Relaxed structures: F

In pure F, every F atom was replaced by Cl or Br. Each began in the structure of F, and the atoms and the lattice relaxed within its symmetry.

F (I-43m), unstable to distortion according to a learned potential, relaxed in HSE06+D3 (VASP):
{"group": "I-43m", "cell": {"a": 7.157}, "sites": [["F", "8c", 0.1449, 0.1449, 0.8551], ["F", "8c", 0.2432, 0.2432, 0.2432]]}

F (I-43m), unstable to distortion according to a learned potential, relaxed in rev-vdW-DF2 (VASP):
{"group": "I-43m", "cell": {"a": 6.959}, "sites": [["F", "8c", 0.1414, 0.1414, 0.8586], ["F", "8c", 0.2402, 0.2402, 0.2402]]}

F (I-43m), unstable to distortion according to a learned potential, relaxed in r2SCAN+D3(BJ) (VASP):
{"group": "I-43m", "cell": {"a": 6.829}, "sites": [["F", "8c", 0.1395, 0.1395, 0.8605], ["F", "8c", 0.2412, 0.2412, 0.2412]]}

F (I-43m), unstable to distortion according to a learned potential, relaxed in LDA (SIESTA):
{"group": "I-43m", "cell": {"a": 6.287}, "sites": [["F", "8c", 0.1363, 0.1363, 0.8637], ["F", "8c", 0.2343, 0.2343, 0.2343]]}

Cl (I-43m), unstable to distortion according to a learned potential, relaxed in HSE06+D3 (VASP):
{"group": "I-43m", "cell": {"a": 9.556}, "sites": [["Cl", "8c", 0.141, 0.141, 0.859], ["Cl", "8c", 0.2404, 0.2404, 0.2404]]}

Cl (I-43m), unstable to distortion according to a learned potential, relaxed in rev-vdW-DF2 (VASP):
{"group": "I-43m", "cell": {"a": 8.991}, "sites": [["Cl", "8c", 0.1362, 0.1362, 0.8638], ["Cl", "8c", 0.2351, 0.2351, 0.2351]]}

Cl (I-43m), unstable to distortion according to a learned potential, relaxed in r2SCAN+D3(BJ) (VASP):
{"group": "I-43m", "cell": {"a": 9.002}, "sites": [["Cl", "8c", 0.1361, 0.1361, 0.8639], ["Cl", "8c", 0.2368, 0.2368, 0.2368]]}

Cl (I-43m), unstable to distortion according to a learned potential, relaxed in LDA (SIESTA):
{"group": "I-43m", "cell": {"a": 8.232}, "sites": [["Cl", "8c", 0.1315, 0.1315, 0.8685], ["Cl", "8c", 0.226, 0.226, 0.226]]}

Br (I-43m), unstable to distortion according to a learned potential, relaxed in HSE06+D3 (VASP):
{"group": "I-43m", "cell": {"a": 10.167}, "sites": [["Br", "8c", 0.1358, 0.1358, 0.8642], ["Br", "8c", 0.2351, 0.2351, 0.2351]]}

Br (I-43m), unstable to distortion according to a learned potential, relaxed in rev-vdW-DF2 (VASP):
{"group": "I-43m", "cell": {"a": 9.544}, "sites": [["Br", "8c", 0.1317, 0.1317, 0.8683], ["Br", "8c", 0.2272, 0.2272, 0.2272]]}

Br (I-43m), unstable to distortion according to a learned potential, relaxed in r2SCAN+D3(BJ) (VASP):
{"group": "I-43m", "cell": {"a": 9.624}, "sites": [["Br", "8c", 0.1321, 0.1321, 0.8679], ["Br", "8c", 0.2301, 0.2301, 0.2301]]}

Br (I-43m), unstable to distortion according to a learned potential, relaxed in LDA (SIESTA):
{"group": "I-43m", "cell": {"a": 8.887}, "sites": [["Br", "8c", 0.1287, 0.1287, 0.8713], ["Br", "8c", 0.2167, 0.2167, 0.2167]]}
